Relaxed structures: Li2ClBr

In Li2ClBr, a fraction x of the Cl atoms was replaced by I. Every composition used one cell of 8 atoms with 2 of these sites, and the atoms and the lattice relaxed.

Li2ClBr (I-42d), relaxed in r2SCAN (our DFT code):
{"group": "I-42d", "cell": {"a": 5.66, "c": 11.301}, "sites": [["Br", "4a", 0, 0, 0], ["Cl", "4b", 0, 0, 0.5], ["Li", "8d", 0.2273, 0.75, 0.625]]}

Li2ClBr (I-42d), relaxed in PBEsol (our DFT code):
{"group": "I-42d", "cell": {"a": 5.629, "c": 11.222}, "sites": [["Br", "4a", 0, 0, 0], ["Cl", "4b", 0, 0, 0.5], ["Li", "8d", 0.2269, 0.75, 0.625]]}

Li2ClBr (I-42d), relaxed in r2SCAN+D3(BJ)-ATM (our DFT code):
{"group": "I-42d", "cell": {"a": 5.618, "c": 11.223}, "sites": [["Br", "4a", 0, 0, 0], ["Cl", "4b", 0, 0, 0.5], ["Li", "8d", 0.2272, 0.75, 0.625]]}

Li2ClBr (I-42d), relaxed in vdW-DF-cx (SIESTA):
{"group": "I-42d", "cell": {"a": 5.746, "c": 11.469}, "sites": [["Br", "4a", 0, 0, 0], ["Cl", "4b", 0, 0, 0.5], ["Li", "8d", 0.227, 0.75, 0.625]]}

Li4IClBr2 (I-4), relaxed in r2SCAN+D3(BJ)-ATM (our DFT code):
{"group": "I-4", "cell": {"a": 5.876, "c": 11.586}, "sites": [["Br", "2a", 0, 0, 0], ["Br", "2c", 0, 0.5, 0.25], ["Cl", "2b", 0, 0, 0.5], ["I", "2d", 0, 0.5, 0.75], ["Li", "8g", 0.2231, 0.2543, 0.3865]]}

Li4IClBr2 (I-4), relaxed in vdW-DF-cx (SIESTA):
{"group": "I-4", "cell": {"a": 5.994, "c": 11.815}, "sites": [["Br", "2a", 0, 0, 0], ["Br", "2c", 0, 0.5, 0.25], ["Cl", "2b", 0, 0, 0.5], ["I", "2d", 0, 0.5, 0.75], ["Li", "8g", 0.2231, 0.2542, 0.3863]]}

Li2IBr (I-42d), relaxed in r2SCAN+D3(BJ)-ATM (our DFT code):
{"group": "I-42d", "cell": {"a": 6.075, "c": 12.168}, "sites": [["Br", "4a", 0, 0, 0], ["I", "4b", 0, 0, 0.5], ["Li", "8d", 0.2188, 0.75, 0.125]]}

Li2IBr (I-42d), relaxed in vdW-DF-cx (SIESTA):
{"group": "I-42d", "cell": {"a": 6.191, "c": 12.36}, "sites": [["Br", "4a", 0, 0, 0], ["I", "4b", 0, 0, 0.5], ["Li", "8d", 0.2188, 0.75, 0.125]]}
